Relaxed structures: CuPN2

A uniaxial stress strained CuPN2 along [001]. Positive strain is tensile. The atoms and the rest of the lattice relaxed, so that the only stress is the imposed one.

CuPN2 (I-42d), -0.8% uniaxial strain along [001], relaxed in HSE06 (VASP):
{"group": "I-42d", "cell": {"a": 4.497, "c": 7.561}, "sites": [["Cu", "4a", 0, 0, 0], ["N", "8d", 0.1602, 0.75, 0.625], ["P", "4b", 0, 0, 0.5]]}

CuPN2 (I-42d), -0.8% uniaxial strain along [001], relaxed in PBEsol (VASP):
{"group": "I-42d", "cell": {"a": 4.432, "c": 7.694}, "sites": [["Cu", "4a", 0, 0, 0], ["N", "8d", 0.1713, 0.75, 0.625], ["P", "4b", 0, 0, 0.5]]}

CuPN2 (I-42d), -0.8% uniaxial strain along [001], relaxed in r2SCAN (VASP):
{"group": "I-42d", "cell": {"a": 4.474, "c": 7.61}, "sites": [["Cu", "4a", 0, 0, 0], ["N", "8d", 0.1642, 0.75, 0.625], ["P", "4b", 0, 0, 0.5]]}

CuPN2 (I-42d), -1.6% uniaxial strain along [001], relaxed in HSE06 (VASP):
{"group": "I-42d", "cell": {"a": 4.511, "c": 7.5}, "sites": [["Cu", "4a", 0, 0, 0], ["N", "8d", 0.16, 0.75, 0.625], ["P", "4b", 0, 0, 0.5]]}

CuPN2 (I-42d), -1.6% uniaxial strain along [001], relaxed in PBEsol (VASP):
{"group": "I-42d", "cell": {"a": 4.446, "c": 7.632}, "sites": [["Cu", "4a", 0, 0, 0], ["N", "8d", 0.1711, 0.75, 0.625], ["P", "4b", 0, 0, 0.5]]}

CuPN2 (I-42d), -1.6% uniaxial strain along [001], relaxed in r2SCAN (VASP):
{"group": "I-42d", "cell": {"a": 4.488, "c": 7.549}, "sites": [["Cu", "4a", 0, 0, 0], ["N", "8d", 0.1639, 0.75, 0.625], ["P", "4b", 0, 0, 0.5]]}

CuPN2 (I-42d), -2.4% uniaxial strain along [001], relaxed in HSE06 (VASP):
{"group": "I-42d", "cell": {"a": 4.526, "c": 7.439}, "sites": [["Cu", "4a", 0, 0, 0], ["N", "8d", 0.1597, 0.75, 0.625], ["P", "4b", 0, 0, 0.5]]}

CuPN2 (I-42d), -2.4% uniaxial strain along [001], relaxed in PBEsol (VASP):
{"group": "I-42d", "cell": {"a": 4.46, "c": 7.57}, "sites": [["Cu", "4a", 0, 0, 0], ["N", "8d", 0.1709, 0.75, 0.625], ["P", "4b", 0, 0, 0.5]]}

CuPN2 (I-42d), -2.4% uniaxial strain along [001], other dimensions held, relaxed in HSE06 (VASP):
{"group": "I-42d", "cell": {"a": 4.482, "c": 7.439}, "sites": [["Cu", "4a", 0, 0, 0], ["N", "8d", 0.162, 0.75, 0.625], ["P", "4b", 0, 0, 0.5]]}

CuPN2 (I-42d), -2.4% uniaxial strain along [001], other dimensions held, relaxed in PBEsol (VASP):
{"group": "I-42d", "cell": {"a": 4.419, "c": 7.57}, "sites": [["Cu", "4a", 0, 0, 0], ["N", "8d", 0.1728, 0.75, 0.625], ["P", "4b", 0, 0, 0.5]]}

CuPN2 (I-42d), -2.4% uniaxial strain along [001], other dimensions held, relaxed in r2SCAN (VASP):
{"group": "I-42d", "cell": {"a": 4.46, "c": 7.488}, "sites": [["Cu", "4a", 0, 0, 0], ["N", "8d", 0.1658, 0.75, 0.625], ["P", "4b", 0, 0, 0.5]]}
